Relaxed structures: CuGaSe2

In strained CuGaSe2, one Cu atom in 8 was replaced by Zn, Pt or Pb. All runs used one cell of 32 atoms, in which the atoms and the lattice normal to the strained plane relaxed.

CuGaSe2 (I-42d), under +0.75% of biaxial strain in the (001) plane, relaxed in LDA (VASP):
{"group": "I-42d", "cell": {"a": 5.565, "c": 10.86}, "sites": [["Cu", "4a", 0, 0, 0], ["Ga", "4b", 0, 0, 0.5], ["Se", "8d", 0.242, 0.75, 0.125]]}

Zn substituting for Cu in CuGaSe2 (I-42d), under +0.75% of biaxial strain in the (001) plane, 1 in 8, relaxed in LDA (VASP):
{"group": "I-4", "cell": {"a": 7.871, "c": 22.033}, "sites": [["Cu", "2a", 0, 0, 0], ["Cu", "2b", 0, 0, 0.5], ["Cu", "2c", 0, 0.5, 0.25], ["Cu", "8g", 0.2485, 0.7505, 0.1244], ["Ga", "4e", 0, 0, 0.2471], ["Ga", "4f", 0, 0.5, 0.0004], ["Ga", "8g", 0.2452, 0.2491, 0.123], ["Se", "8g", 0.0034, 0.7508, 0.6857], ["Se", "8g", 0.005, 0.7424, 0.1869], ["Se", "8g", 0.0051, 0.2439, 0.4376], ["Se", "8g", 0.006, 0.2447, 0.938], ["Zn", "2d", 0, 0.5, 0.75]]}

Pt substituting for Cu in CuGaSe2 (I-42d), under +0.75% of biaxial strain in the (001) plane, 1 in 8, relaxed in LDA (VASP):
{"group": "I-4", "cell": {"a": 7.871, "c": 21.933}, "sites": [["Cu", "2a", 0, 0, 0], ["Cu", "2b", 0, 0, 0.5], ["Cu", "2c", 0, 0.5, 0.25], ["Cu", "8g", 0.2441, 0.7485, 0.1236], ["Ga", "4e", 0, 0, 0.2506], ["Ga", "4f", 0, 0.5, 0.5016], ["Ga", "8g", 0.2487, 0.7502, 0.3754], ["Pt", "2d", 0, 0.5, 0.75], ["Se", "8g", 0.0023, 0.7458, 0.188], ["Se", "8g", 0.0037, 0.2444, 0.9371], ["Se", "8g", 0.0042, 0.2477, 0.4388], ["Se", "8g", 0.0089, 0.75, 0.6845]]}

Pb substituting for Cu in CuGaSe2 (I-42d), under +0.75% of biaxial strain in the (001) plane, 1 in 8, relaxed in LDA (VASP):
32
Lattice="-5.5653 5.5653 -0.156 5.5653 5.5653 0.0223 5.3752 0.1426 -11.139" pbc="T T T"
Cu 5.354 5.755 -11.163
Se 1.098 4.559 -10.142
Se 3.577 6.987 -10.144
Se 3.938 1.618 -9.747
Se 6.633 4.366 -9.72
Pb 5.769 7.896 -8.666
Cu 5.384 2.876 -8.359
Ga 2.491 5.642 -8.4
Ga 8.305 5.535 -8.327
Se 1.173 7.181 -7.052
Se 4.164 9.68 -7.057
Se 4.086 4.301 -6.991
Se 7.303 6.731 -6.462
Ga -0.087 5.652 -5.656
Cu 2.721 8.365 -5.691
Cu 2.897 2.977 -5.46
Ga 5.52 5.473 -5.418
Se 1.364 4.293 -4.253
Se 4.039 7.014 -4.252
Se -1.473 7.029 -4.215
Se 1.437 9.697 -4.182
Ga -0.092 2.865 -2.944
Cu -2.827 5.601 -2.883
Cu 2.721 5.637 -2.847
Ga 0.003 8.332 -2.818
Se 1.248 1.449 -1.526
Se -1.384 4.311 -1.508
Se 4.088 4.288 -1.46
Se 1.378 6.937 -1.392
Ga -2.769 2.876 -0.141
Ga 2.573 2.928 -0.149
Cu 5.369 5.752 -0.12
